Relaxed structures: Ta3Nb2Au

Films of Ta3Nb2Au were cut with (110) or (101) faces. Each has the bulk's composition, and bare surfaces. Indices refer to the conventional cell of the ordered crystal (P4/mmm). On the cubic axes of the simpler crystal in which Nb and Au aren't told apart, (110) is of the type {110} and (101) is of the type {310}. The in-plane lattice was held at the bulk's, and all atoms relaxed.

Ta3Nb2Au (P4/mmm), relaxed in r2SCAN+SOC:
{"group": "P4/mmm", "cell": {"a": 3.356, "c": 9.502}, "sites": [["Au", "1d", 0.5, 0.5, 0.5], ["Nb", "2h", 0.5, 0.5, 0.1712], ["Ta", "1a", 0, 0, 0], ["Ta", "2g", 0, 0, 0.3307]]}

The (110) surface of Ta3Nb2Au (P4/mmm), 9.4 Å film, relaxed in r2SCAN:
24
Lattice="9.5354 0 0 0 4.7432 0 0 0 20.0704" pbc="T T F"
Au 4.768 0 6.407
Nb 1.6 0 6.515
Nb 7.936 0 6.515
Ta 3.13 2.372 6.618
Ta 6.406 2.372 6.618
Ta 0 2.372 6.658
Ta 3.15 0 8.746
Ta 6.385 0 8.746
Ta 0 0 8.849
Nb 1.642 2.372 8.888
Nb 7.893 2.372 8.888
Au 4.768 2.372 9.036
Au 4.768 0 11.034
Nb 1.642 0 11.183
Nb 7.893 0 11.183
Ta 0 2.372 11.221
Ta 3.15 2.372 11.324
Ta 6.385 2.372 11.324
Ta 0 0 13.412
Ta 3.13 0 13.453
Ta 6.406 0 13.453
Nb 1.6 2.372 13.556
Nb 7.936 2.372 13.556
Au 4.768 2.372 13.664

The (110) surface of Ta3Nb2Au (P4/mmm), 9.4 Å film, relaxed in PBEsol:
24
Lattice="9.4493 0 0 0 4.7138 0 0 0 20.0704" pbc="T T F"
Au 4.725 0 6.425
Nb 1.586 0 6.548
Nb 7.863 0 6.548
Ta 3.102 2.357 6.621
Ta 6.347 2.357 6.621
Ta 0 2.357 6.678
Ta 3.129 0 8.759
Ta 6.32 0 8.759
Ta 0 0 8.858
Nb 1.629 2.357 8.895
Nb 7.82 2.357 8.895
Au 4.725 2.357 9.023
Au 4.725 0 11.047
Nb 1.629 0 11.175
Nb 7.82 0 11.175
Ta 0 2.357 11.212
Ta 3.129 2.357 11.311
Ta 6.32 2.357 11.311
Ta 0 0 13.393
Ta 3.102 0 13.45
Ta 6.347 0 13.45
Nb 1.586 2.357 13.522
Nb 7.863 2.357 13.522
Au 4.725 2.357 13.645

The (101) surface of Ta3Nb2Au (P4/mmm), 12.6 Å film, relaxed in r2SCAN:
24
Lattice="10.108 0 0 0 3.354 0 0 0 24.5024" pbc="T T F"
Nb 0.967 1.677 6.632
Ta 6.072 0 6.827
Au 3.841 1.677 7.331
Ta 9.088 0 7.57
Ta 1.851 0 8.508
Nb 6.982 1.677 8.601
Ta 4.894 0 9.523
Nb 10.002 1.677 9.657
Au 2.82 1.677 10.632
Ta 7.89 0 10.747
Nb 5.761 1.677 11.684
Ta 0.746 0 11.768
Ta 3.77 0 12.735
Nb 8.863 1.677 12.819
Ta 6.733 0 13.755
Au 1.696 1.677 13.871
Nb 4.622 1.677 14.845
Ta 9.73 0 14.98
Nb 7.642 1.677 15.901
Ta 2.665 0 15.994
Ta 5.536 0 16.933
Au 0.675 1.677 17.171
Ta 8.551 0 17.675
Nb 3.549 1.677 17.871

The (101) surface of Ta3Nb2Au (P4/mmm), 12.6 Å film, relaxed in PBEsol:
24
Lattice="10.0199 0 0 0 3.3332 0 0 0 24.5024" pbc="T T F"
Nb 0.955 1.667 6.67
Ta 6.043 0 6.848
Au 3.819 1.667 7.361
Ta 9.008 0 7.599
Ta 1.845 0 8.534
Nb 6.925 1.667 8.63
Ta 4.851 0 9.532
Nb 9.918 1.667 9.673
Au 2.799 1.667 10.638
Ta 7.822 0 10.758
Nb 5.708 1.667 11.685
Ta 0.741 0 11.771
Ta 3.736 0 12.731
Nb 8.788 1.667 12.818
Ta 6.674 0 13.744
Au 1.678 1.667 13.865
Nb 4.578 1.667 14.83
Ta 9.645 0 14.971
Nb 7.571 1.667 15.872
Ta 2.632 0 15.968
Ta 5.488 0 16.903
Au 0.657 1.667 17.141
Ta 8.454 0 17.654
Nb 3.521 1.667 17.833

The (101) surface of Ta3Nb2Au (P4/mmm), 12.6 Å film, relaxed in r2SCAN+SOC:
24
Lattice="10.082 0 0 0 3.3562 0 0 0 24.5024" pbc="T T F"
Nb 0.981 1.678 6.633
Ta 6.049 0 6.821
Au 3.839 1.678 7.335
Ta 9.071 0 7.572
Ta 1.864 0 8.517
Nb 6.965 1.678 8.598
Ta 4.875 0 9.526
Nb 9.982 1.678 9.658
Au 2.816 1.678 10.629
Ta 7.872 0 10.743
Nb 5.745 1.678 11.685
Ta 0.76 0 11.772
Ta 3.744 0 12.731
Nb 8.841 1.678 12.817
Ta 6.714 0 13.76
Au 1.688 1.678 13.874
Nb 4.604 1.678 14.844
Ta 9.711 0 14.977
Nb 7.621 1.678 15.905
Ta 2.641 0 15.986
Ta 5.515 0 16.93
Au 0.665 1.678 17.167
Ta 8.537 0 17.681
Nb 3.523 1.678 17.869
